Relaxed structures: ScGaAl2O6

The Al and Ga atoms of ScGaAl2O6 were arranged in different patterns on the sites that they share. All patterns used one cell of 20 atoms with 6 of these sites, and the atoms and the lattice relaxed.

ScGaAl2O6 (R3), R3 order with 100% unlike pairs, relaxed in PBEsol (VASP):
{"group": "R3", "cell": {"a": 4.979, "c": 13.244}, "sites": [["Al", "3a", 0, 0, 0.3516], ["Al", "3a", 0, 0, 0.8498], ["Ga", "3a", 0, 0, 0.1421], ["O", "9b", 0.0379, 0.3486, 0.4213], ["O", "9b", 0.0605, 0.7086, 0.9194], ["Sc", "3a", 0, 0, 0.6345]]}

ScGaAl2O6 (R3), R3 order with 75% unlike pairs, relaxed in PBEsol (VASP):
{"group": "R3", "cell": {"a": 4.987, "c": 13.353}, "sites": [["Al", "3a", 0, 0, 0.1482], ["Al", "3a", 0, 0, 0.3543], ["Ga", "3a", 0, 0, 0.853], ["O", "9b", 0.0132, 0.3429, 0.4184], ["O", "9b", 0.0575, 0.687, 0.916], ["Sc", "3a", 0, 0, 0.6412]]}

ScGaAl2O6 (R3), R3 order with 50% unlike pairs, relaxed in PBEsol (VASP):
{"group": "R3", "cell": {"a": 4.972, "c": 26.879}, "sites": [["Al", "3a", 0, 0, 0.426], ["Al", "3a", 0, 0, 0.5743], ["Al", "3a", 0, 0, 0.8231], ["Al", "3a", 0, 0, 0.9238], ["Ga", "3a", 0, 0, 0.0754], ["Ga", "3a", 0, 0, 0.3199], ["O", "9b", 0.0061, 0.6937, 0.6218], ["O", "9b", 0.0137, 0.67, 0.7916], ["O", "9b", 0.0523, 0.3666, 0.0434], ["O", "9b", 0.0574, 0.3589, 0.5422], ["Sc", "3a", 0, 0, 0.1804], ["Sc", "3a", 0, 0, 0.6802]]}

ScGaAl2O6 (R3), R3 order with 38% unlike pairs, relaxed in PBEsol (VASP):
{"group": "R3", "cell": {"a": 4.968, "c": 26.781}, "sites": [["Al", "3a", 0, 0, 0.0763], ["Al", "3a", 0, 0, 0.575], ["Al", "3a", 0, 0, 0.8234], ["Al", "3a", 0, 0, 0.9244], ["Ga", "3a", 0, 0, 0.3212], ["Ga", "3a", 0, 0, 0.428], ["O", "9b", 0.0033, 0.6925, 0.6215], ["O", "9b", 0.0362, 0.6861, 0.7906], ["O", "9b", 0.0506, 0.3492, 0.0424], ["O", "9b", 0.0614, 0.3573, 0.5415], ["Sc", "3a", 0, 0, 0.1823], ["Sc", "3a", 0, 0, 0.6812]]}
